Orthorhombic InB3N4 from first principles

InB3N4 was derived from AlB3N4 (Pmm2; itself made from BN by substitution) by replacing Al by In.

VASP relaxed the cell in rev-vdW-DF2, with PBE PAW potentials (B, N, In_d), a 520 eV cutoff, Gaussian smearing of 0.1 eV.

Computing times, on virtual CPUs of a shared server
Method | k-points | One run
rev-vdW-DF2 (VASP) | 13×5×8 | 2.5 min on 1 CPU
One run is the wall time to compute the 8-atom cell from scratch, at fixed geometry with those k-points, plus any analysis of its bands, orbitals and charges, which differs between methods.

A machine-learned potential finds that this structure, once disturbed, distorts and gains at least 610 meV per atom.

Property | rev-vdW-DF2
Formation energy (eV/atom) | −0.160
Volume per atom (Å³) | 11.40

It has no band gap in rev-vdW-DF2. The tight-binding model GFN1-xTB has no result, as it relaxes the crystal to another structure.

{"space_group": "Pmm2 (No. 25)", "abc_angstrom": [2.69, 6.611, 5.129], "angles": [90, 90, 90], "sites": [["B", "1a", 0, 0, 0.981], ["B", "1c", 0.5, 0, 0.4957], ["B", "1d", 0.5, 0.5, 0.5205], ["N", "1b", 0, 0.5, 0.4073], ["N", "1c", 0.5, 0, 0.1329], ["N", "1d", 0.5, 0.5, 0.7806], ["N", "1a", 0, 0, 0.6425], ["In", "1b", 0, 0.5, 0.0394]]}

In has 3 N at 1.89 Å; B has 3 N at 1.33 to 1.86 Å.